Computed properties of Ba2SrMg3O6 (C2)

Ba2SrMg3O6 was built from BaMgO2 (P3121) by replacing 33.3% of the Ba by Sr in an ordered pattern.

Our DFT code relaxed the cell in HSE06, with our DFT code's soft PAW datasets, plane waves to 420 eV, Gaussian smearing of 0.02 eV. A copy was also relaxed with r2SCAN (our DFT code) and the machine-learned potential SevenNet-0.

Computing times, on virtual CPUs of a shared AMD EPYC server
Method | k-points | One run
HSE06 (our DFT code) | 5×5×4 | 1.7 min on 2 CPUs
r2SCAN (our DFT code) | 5×5×4 | 89 s on 1 CPU
LAK (VASP) | 5×5×4 | not given
mBEEF (VASP) | 5×5×4 | not given
HSEsol (our DFT code) | 3×3×3 | 68 s on 1 CPU
SevenNet-0 | n/a | under 1 s on 1 CPU
One run is the wall time to compute the 12-atom cell from scratch, at fixed geometry with those k-points, plus any analysis of its bands, orbitals and charges, which differs between methods. Semilocal runs correct the energies, forces and stresses of HSEsol (our DFT code) for a coarse k-mesh, and a single run's time leaves them out.

The crystal is monoclinic (C2). Its primitive cell in POSCAR format:
Ba2SrMg3O6
1.0
5.838 0 0
-2.919 5.046 -0.0433
0 -0.0573 6.6512
O Mg Sr Ba
6 3 1 2
Direct
0.1301 0.7002 0.9639
0.2968 0.4019 0.2862
0.5604 0.8727 0.6138
0.6877 0.1273 0.0529
0.4299 0.2998 0.7028
0.8948 0.5981 0.3805
0.4201 0 0.8333
0.0018 0.4233 0.1703
0.5785 0.5767 0.4963
0.3441 0 0.3333
0.0002 0.3446 0.663
0.6556 0.6554 0.0036

At 0 K, PBEsol in our DFT code finds no imaginary vibration at the zone centre. Its HSE06 energy of mixing from BaMgO2 and SrMgO2 in the P3121 structure is +4 meV/atom.

Property | Method and value
Band gap (eV) | HSE06 gives 4.71, r2SCAN gives 3.76
Formation energy (eV/atom) | HSE06 gives −2.642, r2SCAN gives −2.820, SevenNet-0 gives −2.606
Volume per atom (Å³) | HSE06 gives 16.33, r2SCAN gives 16.37, SevenNet-0 gives 17.03
Bulk modulus (GPa) | HSE06 gives 88, r2SCAN gives 88, SevenNet-0 gives 77
Harmonic-mean electron mass (m_e) | r2SCAN gives 0.438

In HSE06 the gap is indirect.